Relaxed structures: MoTe2

One point defect at a time was put into MoTe2: He interstitial; C interstitial. The perfect cell has 24 atoms. Its lattice was held, and the atoms relaxed.

A neutral He interstitial in MoTe2 (P21/m), 24-atom cell, relaxed in r2SCAN+D3(BJ):
25
Lattice="0 -7 0 6.3274 -3.5 0.0679 -0.8056 3.5 13.9141" pbc="T T T"
Mo 1.222 -6.119 0.145
Mo 1.222 -2.631 0.145
Te 3.694 -6.117 1.492
Te 3.694 -2.633 1.492
Te 0.552 -4.375 2.085
Te 0.535 -0.875 2.069
Te 3.106 -4.375 4.755
Te 3.11 -0.875 4.759
Te -0.119 -2.622 5.342
Te -0.119 0.872 5.342
Mo 3.711 -6.115 6.702
Mo 3.711 -2.635 6.702
Mo 1.428 -4.375 6.878
Mo 1.433 -0.875 6.877
Te 5.237 -7.875 8.223
Te 5.263 -4.375 8.275
Te 2.065 -6.133 8.83
Te 2.065 -2.617 8.83
He 0.412 -4.375 10.405
Te 5.098 -6.101 11.966
Te 5.098 -2.649 11.966
Te 1.986 -0.875 12.51
Te 2.038 -4.375 12.584
Mo 4.469 -4.375 13.923
Mo 4.466 -0.875 13.887

A neutral He interstitial in MoTe2 (P21/m), 24-atom cell, relaxed in rVV10:
25
Lattice="0 -7.1311 0 6.4273 -3.5656 0.0875 -0.776 3.5656 13.9803" pbc="T T T"
Mo 1.221 -6.232 0.131
Mo 1.221 -2.682 0.131
Te 3.737 -6.231 1.504
Te 3.737 -2.683 1.504
Te 0.542 -4.457 2.106
Te 0.527 -0.891 2.087
Te 3.193 -4.457 4.774
Te 3.201 -0.891 4.788
Te -0.077 -2.669 5.374
Te -0.077 0.886 5.374
Mo 3.799 -6.22 6.762
Mo 3.799 -2.694 6.762
Mo 1.491 -4.457 6.939
Mo 1.5 -0.891 6.941
Te 5.341 -8.023 8.305
Te 5.375 -4.457 8.369
Te 2.132 -6.246 8.928
Te 2.132 -2.668 8.928
He 0.44 -4.457 10.463
Te 5.208 -6.213 11.994
Te 5.208 -2.701 11.994
Te 2.043 -0.891 12.54
Te 2.102 -4.457 12.625
Mo 4.571 -0.891 13.946
Mo 4.574 -4.457 13.983

A neutral C interstitial in MoTe2 (P21/m), 24-atom cell, relaxed in r2SCAN+D3(BJ):
25
Lattice="0 -7 0 6.3274 -3.5 0.0679 -0.8056 3.5 13.9141" pbc="T T T"
C 0.876 -0.874 0.033
Mo 1.049 -5.974 0.104
Mo 1.049 -2.773 0.104
Te 3.448 -6.089 1.513
Te 3.448 -2.661 1.513
Te 0.196 -4.375 2.117
Te 0.303 -0.876 2.207
Te 3.279 -4.375 4.919
Te 3.277 -0.875 4.92
Te 0.053 -2.616 5.494
Te 0.052 0.865 5.493
Mo 3.888 -6.126 6.872
Mo 3.887 -2.624 6.872
Mo 1.606 -4.376 7.035
Mo 1.608 -0.874 7.044
Te 5.441 -7.875 8.441
Te 5.44 -4.375 8.442
Te 2.215 -6.12 8.987
Te 2.214 -2.63 8.986
Te 4.879 -6.077 11.955
Te 4.881 -2.672 11.953
Te 1.816 -4.376 12.395
Te 1.827 -0.875 12.409
Mo 4.163 -4.373 13.93
Mo 4.235 -0.877 13.927

A neutral C interstitial in MoTe2 (P21/m), 24-atom cell, relaxed in rVV10:
25
Lattice="0 -7.1311 0 6.4273 -3.5656 0.0875 -0.776 3.5656 13.9803" pbc="T T T"
C 0.903 -0.89 0.046
Mo 1.081 -6.094 0.107
Mo 1.082 -2.818 0.108
Te 3.52 -6.207 1.541
Te 3.521 -2.707 1.54
Te 0.219 -4.457 2.147
Te 0.307 -0.893 2.263
Te 3.337 -4.457 4.93
Te 3.333 -0.892 4.924
Te 0.062 -2.667 5.513
Te 0.062 0.884 5.513
Mo 3.944 -6.248 6.916
Mo 3.944 -2.667 6.916
Mo 1.639 -4.457 7.082
Mo 1.637 -0.891 7.085
Te 5.52 -8.023 8.516
Te 5.516 -4.457 8.512
Te 2.245 -6.237 9.067
Te 2.244 -2.677 9.066
Te 5.025 -6.195 11.996
Te 5.026 -2.717 11.995
Te 1.917 -4.458 12.433
Te 1.913 -0.891 12.466
Mo 4.301 -4.455 14.002
Mo 4.367 -0.894 14.008
